Relaxed structures: LiAuP2

In LiAuP2, every P atom was replaced by As or Sb. Each began in the structure of LiAuP2, and the atoms and the lattice relaxed within its symmetry.

LiAuP2 (C2/m), relaxed in optB88-vdW (VASP):
{"group": "C2/m", "cell": {"a": 9.214, "b": 3.281, "c": 5.568, "beta": 114.46}, "sites": [["Au", "2c", 0, 0, 0.5], ["Li", "2a", 0, 0, 0], ["P", "4i", 0.2456, 0.5, 0.1359]]}

LiAuAs2 (C2/m), relaxed in PBEsol (Quantum ESPRESSO):
{"group": "C2/m", "cell": {"a": 9.053, "b": 3.524, "c": 5.369, "beta": 109.54}, "sites": [["As", "4i", 0.239, 0.5, 0.1579], ["Au", "2c", 0, 0, 0.5], ["Li", "2a", 0, 0, 0]]}

LiAuSb2 (started in C2/m), relaxed in PBEsol (Quantum ESPRESSO) (doubtful: it relaxed to a cell whose proportions differ from the given one's by over 8%):
{"group": "P-3m1", "cell": {"a": 4.301, "c": 5.378}, "sites": [["Au", "1b", 0, 0, 0.5], ["Li", "1a", 0, 0, 0], ["Sb", "2d", "1/3", "2/3", 0.2545]]}

LiAuAs2 (C2/m), held on the lattice of LiAuP2, relaxed in r2SCAN (VASP) (doubtful):
{"group": "C2/m", "cell": {"a": 9.216, "b": 3.253, "c": 5.65, "beta": 115.71}, "sites": [["As", "4i", 0.2367, 0.5, 0.1455], ["Au", "2c", 0, 0, 0.5], ["Li", "2a", 0, 0, 0]]}

LiAuAs2 (C2/m), held on the lattice of LiAuP2, relaxed in PBEsol (Quantum ESPRESSO):
{"group": "C2/m", "cell": {"a": 9.095, "b": 3.213, "c": 5.521, "beta": 114.45}, "sites": [["As", "4i", 0.2342, 0.5, 0.1537], ["Au", "2c", 0, 0, 0.5], ["Li", "2a", 0, 0, 0]]}
